Orthorhombic W2Ru2CuNi3 from first principles

This crystal was built from WRuNi2 (P4/mmm) by replacing 25% of the Ni by Cu in an ordered pattern.

The geometry is from r2SCAN (our DFT code, 500 eV cutoff) under symmetry constraints. Single-point runs followed with RPA@r2SCAN (VASP). Values from the hybrid HSE06 (our DFT code) follow a separate relaxation.

Computing times, on virtual CPUs of a shared AMD EPYC server
Method | k-points | One run
r2SCAN (our DFT code) | 10×10×10 | 2.3 min on 1 CPU
r2SCAN (our DFT code, second run) | 10×10×10 | 79 s on 1 CPU
HSE06 (our DFT code) | 8×8×8 | 55 s on 8 CPUs
RPA@r2SCAN (VASP) | n/a | not given
One run is the wall time to compute the 8-atom cell from scratch, at fixed geometry with those k-points, plus any analysis of its bands, orbitals and charges, which differs between methods. The RPA's time for a cell covers about twenty starts of its program, on the primitive cell and several k-meshes, which count as one run.

The properties listed below are for a state with no moment on Ni. The RPA's numerical error is about 5 meV per atom in a crystal with a clear gap and 15 in one without, or at times three times that, so it doesn't resolve smaller differences. Its formation energies count from magnetic elements whose own energies can be 0.1 to 0.2 eV per atom off. HSE06 tends to make a metal's bands too wide and its moments too large, so a GGA is often nearer to measurement. The density of states is a broadened average over interpolated bands, and can be 20% or more from the value at the Fermi level itself.

The crystal is orthorhombic (Fmmm). Its primitive cell in extended XYZ format, in Å:
8
Lattice="-3.5838 3.6669 0 -3.5838 -3.6669 0 3.5838 0 3.8514" pbc="T T T"
Cu 0 1.833 1.926
Ni 0 -1.833 1.926
Ni 1.792 0 1.926
Ni -1.792 0 1.926
Ru -1.792 -1.833 0
Ru -1.792 1.833 0
W 0 0 0
W -3.584 0 0

Property | Method and value
Formation energy (eV/atom) | r2SCAN gives 0.076, HSE06 gives 0.141, RPA@r2SCAN gives 0.085
Volume per atom (Å³) | r2SCAN gives 12.65, HSE06 gives 12.56
Bulk modulus (GPa) | r2SCAN gives 276, HSE06 gives 278
Density of states within 0.4 eV of E_F (states/eV per atom) | r2SCAN gives 0.71, HSE06 gives 0.52

It has no band gap in r2SCAN, and the states at the Fermi level are mainly W d and Ni d. It has none in HSE06 either.

At 0 K, PBEsol in our DFT code finds no imaginary vibration at the zone centre. In r2SCAN it is unstable against its elements. In RPA@r2SCAN (VASP), at the r2SCAN geometry, this crystal's energy of mixing from WRuNi2 and WRuCu2 in the P4/mmm structure is 11.6 meV/atom. Between two structures, the frozen 4f shell of W can add up to 5 meV per atom for each 1% by which their volumes differ.